Ir2Ni4In2BC (I4/mmm)

This crystal was built from IrNi2InB (P4/mmm) by replacing 50% of the B by C in an ordered pattern.

Method
We optimised the atoms and lattice with plane-wave r2SCAN in our DFT code, keeping the symmetry. For comparison we relaxed it with the hybrid HSE06 (our DFT code) and PBEsol (our DFT code).

Computing times, on virtual CPUs of a shared AMD EPYC server
Method | k-points | One run
r2SCAN (our DFT code) | 8×8×8 | 72 s on 1 CPU
PBEsol (our DFT code) | 8×8×8 | 52 s on 1 CPU
r2SCAN (our DFT code, second run) | 8×8×8 | 48 s on 1 CPU
HSE06 (our DFT code) | 8×8×8 | 1.9 min on 12 CPUs
RPA@r2SCAN (VASP) | n/a | not given
One run is the wall time to compute the 10-atom cell from scratch, at fixed geometry with those k-points, plus any analysis of its bands, orbitals and charges, which differs between methods. The RPA's time for a cell covers about twenty starts of its program, on the primitive cell and several k-meshes, which count as one run.

The properties listed below are for a state with no moment on Ni. The formation energy's elemental references include diamond-cubic C. HSE06 tends to make a metal's bands too wide and its moments too large, so a GGA is often nearer to measurement. The density of states is a broadened average over interpolated bands, and can be 20% or more from the value at the Fermi level itself.

Structure
The crystal is tetragonal (I4/mmm). Its primitive cell in POSCAR format:
Ir2Ni4In2BC
1.0
-3.9378 3.9378 0
-3.9378 -3.9378 0
3.9378 0 4.0356
C B Ni In Ir
1 1 4 2 2
Direct
0.25 0.25 0.5
0.75 0.75 0.5
0.4945 0.0055 0.5
0.0055 0.4945 0.5
0.0055 0.0055 0.5
0.4945 0.4945 0.5
0 0.5 0
0.5 0 0
0.0007 0.0007 0.0014
0.4993 0.4993 0.9986

Properties
Property | Method and value
Formation energy (eV/atom) | r2SCAN gives −0.100, HSE06 gives −0.156, PBEsol gives −0.097
Volume per atom (Å³) | r2SCAN gives 12.52, HSE06 gives 12.42, PBEsol gives 12.36
Bulk modulus (GPa) | PBEsol gives 219
Density of states within 0.4 eV of E_F (states/eV per atom) | r2SCAN gives 0.49, HSE06 gives 0.35, PBEsol gives 0.52
Shear modulus (GPa) | PBEsol gives 48

It has no band gap in r2SCAN, and the states at the Fermi level are mainly Ni d and Ir d. It has none in HSE06 either.

Stability
At 0 K, r2SCAN finds no imaginary vibration at the zone centre. The RPA's numerical error is about 5 meV per atom in a crystal with a clear gap and 15 in one without, or at times three times that, so it doesn't resolve smaller differences. Its formation energies count from magnetic elements whose own energies can be 0.1 to 0.2 eV per atom off. In RPA@r2SCAN (VASP), at the r2SCAN geometry, this crystal's formation energy from the elements is −0.084 eV/atom, and its energy of mixing from IrNi2InB and IrNi2InC in the P4/mmm structure is −1.1 meV/atom.